Relaxed structures: VSnS2Se2

In VSnS2Se2, one V atom in 4 was replaced by Cr or Ga. All runs used one cell of 24 atoms, in which the atoms and the lattice relaxed.

VSnS2Se2 (P-3m1), spin-polarized, relaxed in r2SCAN+rVV10 (our DFT code):
{"group": "P-3m1", "cell": {"a": 3.555, "c": 12.05}, "sites": [["S", "2d", "1/3", "2/3", 0.6247], ["Se", "2d", "1/3", "2/3", 0.1226], ["Sn", "1b", 0, 0, 0.5], ["V", "1a", 0, 0, 0]]}

Cr substituting for V in VSnS2Se2 (P-3m1), 1 in 4, spin-polarized, relaxed in r2SCAN+rVV10 (our DFT code):
{"group": "P-3m1", "cell": {"a": 7.135, "c": 11.977}, "sites": [["Cr", "1a", 0, 0, 0], ["S", "2d", "1/3", "2/3", 0.6252], ["S", "6i", 0.1667, 0.3333, 0.3749], ["Se", "2d", "1/3", "2/3", 0.1233], ["Se", "6i", 0.1671, 0.3342, 0.8788], ["Sn", "1b", 0, 0, 0.5], ["Sn", "3f", 0, 0.5, 0.5], ["V", "3e", 0, 0.5, 0]]}

Cr substituting for V in VSnS2Se2 (P-3m1), 1 in 4, spin-polarized, relaxed in rVV10 (VASP):
{"group": "P-3m1", "cell": {"a": 7.271, "c": 11.775}, "sites": [["Cr", "1a", 0, 0, 0], ["S", "2d", "1/3", "2/3", 0.6299], ["S", "6i", 0.1666, 0.3333, 0.3702], ["Se", "2d", "1/3", "2/3", 0.1266], ["Se", "6i", 0.1667, 0.3334, 0.876], ["Sn", "1b", 0, 0, 0.5], ["Sn", "3f", 0, 0.5, 0.5], ["V", "3e", 0, 0.5, 0]]}

Cr substituting for V in VSnS2Se2 (P-3m1), 1 in 4, spin-polarized, relaxed in LDA (our DFT code):
{"group": "P-3m1", "cell": {"a": 6.997, "c": 11.395}, "sites": [["Cr", "1a", 0, 0, 0], ["S", "2d", "1/3", "2/3", 0.6335], ["S", "6i", 0.1667, 0.3333, 0.3666], ["Se", "2d", "1/3", "2/3", 0.1284], ["Se", "6i", 0.1662, 0.3325, 0.8743], ["Sn", "1b", 0, 0, 0.5], ["Sn", "3f", 0, 0.5, 0.5], ["V", "3e", 0, 0.5, 0]]}

Ga substituting for V in VSnS2Se2 (P-3m1), 1 in 4, spin-polarized, relaxed in r2SCAN+rVV10 (our DFT code):
{"group": "P-3m1", "cell": {"a": 7.169, "c": 12.051}, "sites": [["Ga", "1a", 0, 0, 0], ["S", "2d", "1/3", "2/3", 0.6239], ["S", "6i", 0.1667, 0.3334, 0.3761], ["Se", "2d", "1/3", "2/3", 0.1227], ["Se", "6i", 0.1716, 0.3431, 0.8788], ["Sn", "1b", 0, 0, 0.5], ["Sn", "3f", 0, 0.5, 0.5], ["V", "3e", 0, 0.5, 0]]}

Ga substituting for V in VSnS2Se2 (P-3m1), 1 in 4, spin-polarized, relaxed in rVV10 (VASP):
{"group": "P-3m1", "cell": {"a": 7.321, "c": 11.814}, "sites": [["Ga", "1a", 0, 0, 0], ["S", "2d", "1/3", "2/3", 0.6286], ["S", "6i", 0.1666, 0.3333, 0.3712], ["Se", "2d", "1/3", "2/3", 0.1268], ["Se", "6i", 0.1737, 0.3475, 0.8752], ["Sn", "1b", 0, 0, 0.5], ["Sn", "3f", 0, 0.5, 0.5], ["V", "3e", 0, 0.5, 0]]}

Ga substituting for V in VSnS2Se2 (P-3m1), 1 in 4, spin-polarized, relaxed in LDA (our DFT code) (doubtful):
{"group": "P-3m1", "cell": {"a": 7.082, "c": 11.241}, "sites": [["Ga", "1a", 0, 0, 0], ["S", "2d", "1/3", "2/3", 0.6343], ["S", "6i", 0.1667, 0.3334, 0.3661], ["Se", "2d", "1/3", "2/3", 0.13], ["Se", "6i", 0.1736, 0.3472, 0.8734], ["Sn", "1b", 0, 0, 0.5], ["Sn", "3f", 0, 0.5, 0.5], ["V", "3e", 0, 0.5, 0]]}
